Relaxed structures: Hf3Ta2S5Se5

In Hf3Ta2S5Se5, one S atom in 15 (site 1 of 5) was replaced by As or I. All runs used one cell of 45 atoms, in which the atoms and the lattice relaxed.

Hf3Ta2S5Se5 (P3m1), relaxed in r2SCAN+D3(BJ):
{"group": "P3m1", "cell": {"a": 3.585, "c": 30.281}, "sites": [["Hf", "1a", 0, 0, 0.4001], ["Hf", "1a", 0, 0, 0.7991], ["Hf", "1a", 0, 0, 0.9931], ["S", "1b", "1/3", "2/3", 0.751], ["S", "1b", "1/3", "2/3", 0.9459], ["S", "1c", "2/3", "1/3", 0.2483], ["S", "1c", "2/3", "1/3", 0.6539], ["S", "1c", "2/3", "1/3", 0.8472], ["Se", "1b", "1/3", "2/3", 0.149], ["Se", "1b", "1/3", "2/3", 0.3464], ["Se", "1b", "1/3", "2/3", 0.5547], ["Se", "1c", "2/3", "1/3", 0.0476], ["Se", "1c", "2/3", "1/3", 0.4538], ["Ta", "1a", 0, 0, 0.202], ["Ta", "1a", 0, 0, 0.6077]]}

Hf3Ta2S5Se5 (P3m1), relaxed in rVV10:
{"group": "P3m1", "cell": {"a": 3.63, "c": 30.292}, "sites": [["Hf", "1a", 0, 0, 0.0076], ["Hf", "1a", 0, 0, 0.2007], ["Hf", "1a", 0, 0, 0.5999], ["S", "1b", "1/3", "2/3", 0.0552], ["S", "1b", "1/3", "2/3", 0.2493], ["S", "1c", "2/3", "1/3", 0.1521], ["S", "1c", "2/3", "1/3", 0.3448], ["S", "1c", "2/3", "1/3", 0.7512], ["Se", "1b", "1/3", "2/3", 0.4457], ["Se", "1b", "1/3", "2/3", 0.6546], ["Se", "1b", "1/3", "2/3", 0.8522], ["Se", "1c", "2/3", "1/3", 0.545], ["Se", "1c", "2/3", "1/3", 0.952], ["Ta", "1a", 0, 0, 0.3915], ["Ta", "1a", 0, 0, 0.7981]]}

Hf3Ta2S5Se5 (P3m1), relaxed in HSE06+D3(BJ):
{"group": "P3m1", "cell": {"a": 3.533, "c": 29.154}, "sites": [["Hf", "1a", 0, 0, 0.006], ["Hf", "1a", 0, 0, 0.2011], ["Hf", "1a", 0, 0, 0.6], ["S", "1b", "1/3", "2/3", 0.0557], ["S", "1b", "1/3", "2/3", 0.2515], ["S", "1c", "2/3", "1/3", 0.1506], ["S", "1c", "2/3", "1/3", 0.3445], ["S", "1c", "2/3", "1/3", 0.7493], ["Se", "1b", "1/3", "2/3", 0.4484], ["Se", "1b", "1/3", "2/3", 0.6562], ["Se", "1b", "1/3", "2/3", 0.8532], ["Se", "1c", "2/3", "1/3", 0.5436], ["Se", "1c", "2/3", "1/3", 0.949], ["Ta", "1a", 0, 0, 0.3931], ["Ta", "1a", 0, 0, 0.7979]]}

As substituting for S (site 1 of 5) in Hf3Ta2S5Se5 (P3m1), 1 in 15, relaxed in r2SCAN+D3(BJ):
{"group": "P31m", "cell": {"a": 6.22, "c": 30.285}, "sites": [["As", "1a", 0, 0, 0.2541], ["Hf", "3c", 0, 0.6666, 0.9928], ["Hf", "3c", 0, "2/3", 0.799], ["Hf", "3c", 0, 0.6668, 0.4004], ["S", "1a", 0, 0, 0.6539], ["S", "1a", 0, 0, 0.847], ["S", "2b", "1/3", "2/3", 0.2471], ["S", "2b", "1/3", "2/3", 0.6539], ["S", "2b", "1/3", "2/3", 0.847], ["S", "3c", 0, 0.3333, 0.9456], ["S", "3c", 0, "1/3", 0.751], ["Se", "1a", 0, 0, 0.0472], ["Se", "1a", 0, 0, 0.454], ["Se", "2b", "1/3", "2/3", 0.0471], ["Se", "2b", "1/3", "2/3", 0.454], ["Se", "3c", 0, 0.3333, 0.5548], ["Se", "3c", 0, 0.3333, 0.3467], ["Se", "3c", 0, 0.3352, 0.1486], ["Ta", "3c", 0, 0.6666, 0.6078], ["Ta", "3c", 0, 0.6761, 0.2019]]}

As substituting for S (site 1 of 5) in Hf3Ta2S5Se5 (P3m1), 1 in 15, relaxed in rVV10:
{"group": "P31m", "cell": {"a": 6.295, "c": 30.315}, "sites": [["As", "1a", 0, 0, 0.255], ["Hf", "3c", 0, 0.6666, 0.9919], ["Hf", "3c", 0, "2/3", 0.7991], ["Hf", "3c", 0, 0.6668, 0.4008], ["S", "1a", 0, 0, 0.6553], ["S", "1a", 0, 0, 0.8476], ["S", "2b", "1/3", "2/3", 0.2472], ["S", "2b", "1/3", "2/3", 0.6553], ["S", "2b", "1/3", "2/3", 0.8476], ["S", "3c", 0, 0.3332, 0.9444], ["S", "3c", 0, 0.3333, 0.7506], ["Se", "1a", 0, 0, 0.0475], ["Se", "1a", 0, 0, 0.4555], ["Se", "2b", "1/3", "2/3", 0.0474], ["Se", "2b", "1/3", "2/3", 0.4554], ["Se", "3c", 0, 0.3333, 0.5545], ["Se", "3c", 0, 0.3334, 0.3461], ["Se", "3c", 0, 0.3352, 0.1471], ["Ta", "3c", 0, 0.6667, 0.6086], ["Ta", "3c", 0, 0.6765, 0.2015]]}

As substituting for S (site 1 of 5) in Hf3Ta2S5Se5 (P3m1), 1 in 15, relaxed in HSE06+D3(BJ):
{"group": "P31m", "cell": {"a": 6.126, "c": 29.153}, "sites": [["As", "1a", 0, 0, 0.2568], ["Hf", "3c", 0, 0.6666, 0.9938], ["Hf", "3c", 0, "2/3", 0.7988], ["Hf", "3c", 0, 0.6668, 0.4001], ["S", "1a", 0, 0, 0.6553], ["S", "1a", 0, 0, 0.8492], ["S", "2b", "1/3", "2/3", 0.2499], ["S", "2b", "1/3", "2/3", 0.6553], ["S", "2b", "1/3", "2/3", 0.8492], ["S", "3c", 0, 0.3332, 0.9442], ["S", "3c", 0, 0.3333, 0.7484], ["Se", "1a", 0, 0, 0.0509], ["Se", "1a", 0, 0, 0.4564], ["Se", "2b", "1/3", "2/3", 0.0507], ["Se", "2b", "1/3", "2/3", 0.4564], ["Se", "3c", 0, 0.3331, 0.3438], ["Se", "3c", 0, 0.3333, 0.5515], ["Se", "3c", 0, 0.3358, 0.1466], ["Ta", "3c", 0, 0.6668, 0.6068], ["Ta", "3c", 0, 0.6752, 0.2022]]}

I substituting for S (site 1 of 5) in Hf3Ta2S5Se5 (P3m1), 1 in 15, relaxed in r2SCAN+D3(BJ):
{"group": "P31m", "cell": {"a": 6.249, "c": 30.538}, "sites": [["Hf", "3c", 0, 0.6667, 0.7989], ["Hf", "3c", 0, 0.6667, 0.9907], ["Hf", "3c", 0, 0.667, 0.4047], ["I", "1a", 0, 0, 0.2524], ["S", "1a", 0, 0, 0.6553], ["S", "1a", 0, 0, 0.8463], ["S", "2b", "1/3", "2/3", 0.2444], ["S", "2b", "1/3", "2/3", 0.6553], ["S", "2b", "1/3", "2/3", 0.8463], ["S", "3c", 0, 0.3333, 0.7516], ["S", "3c", 0, 0.3336, 0.9442], ["Se", "1a", 0, 0, 0.0441], ["Se", "1a", 0, 0, 0.4577], ["Se", "2b", "1/3", "2/3", 0.0446], ["Se", "2b", "1/3", "2/3", 0.4576], ["Se", "3c", 0, 0.3108, 0.1448], ["Se", "3c", 0, 0.3333, 0.5576], ["Se", "3c", 0, 0.3347, 0.3517], ["Ta", "3c", 0, 0.614, 0.1954], ["Ta", "3c", 0, 0.6666, 0.6098]]}

I substituting for S (site 1 of 5) in Hf3Ta2S5Se5 (P3m1), 1 in 15, relaxed in rVV10:
{"group": "P31m", "cell": {"a": 6.324, "c": 30.545}, "sites": [["Hf", "3c", 0, 0.6667, 0.799], ["Hf", "3c", 0, 0.6667, 0.9899], ["Hf", "3c", 0, 0.6671, 0.4047], ["I", "1a", 0, 0, 0.253], ["S", "1a", 0, 0, 0.6565], ["S", "1a", 0, 0, 0.8469], ["S", "2b", "1/3", "2/3", 0.2455], ["S", "2b", "1/3", "2/3", 0.6565], ["S", "2b", "1/3", "2/3", 0.8469], ["S", "3c", 0, 0.3333, 0.7511], ["S", "3c", 0, 0.3337, 0.943], ["Se", "1a", 0, 0, 0.0445], ["Se", "1a", 0, 0, 0.4587], ["Se", "2b", "1/3", "2/3", 0.045], ["Se", "2b", "1/3", "2/3", 0.4586], ["Se", "3c", 0, 0.3103, 0.1437], ["Se", "3c", 0, 0.3333, 0.557], ["Se", "3c", 0, 0.3351, 0.3506], ["Ta", "3c", 0, 0.6124, 0.1955], ["Ta", "3c", 0, 0.6666, 0.6105]]}

I substituting for S (site 1 of 5) in Hf3Ta2S5Se5 (P3m1), 1 in 15, relaxed in HSE06+D3(BJ):
{"group": "P31m", "cell": {"a": 6.156, "c": 29.395}, "sites": [["Hf", "3c", 0, 0.6667, 0.7988], ["Hf", "3c", 0, 0.6667, 0.9918], ["Hf", "3c", 0, 0.6673, 0.404], ["I", "1a", 0, 0, 0.2536], ["S", "1a", 0, 0, 0.6565], ["S", "1a", 0, 0, 0.8486], ["S", "2b", "1/3", "2/3", 0.2481], ["S", "2b", "1/3", "2/3", 0.6566], ["S", "2b", "1/3", "2/3", 0.8486], ["S", "3c", 0, 0.3333, 0.7491], ["S", "3c", 0, 0.3337, 0.9429], ["Se", "1a", 0, 0, 0.0476], ["Se", "1a", 0, 0, 0.4596], ["Se", "2b", "1/3", "2/3", 0.0483], ["Se", "2b", "1/3", "2/3", 0.4595], ["Se", "3c", 0, 0.31, 0.1433], ["Se", "3c", 0, 0.3333, 0.5541], ["Se", "3c", 0, 0.3355, 0.3484], ["Ta", "3c", 0, 0.6134, 0.1963], ["Ta", "3c", 0, 0.6665, 0.6087]]}
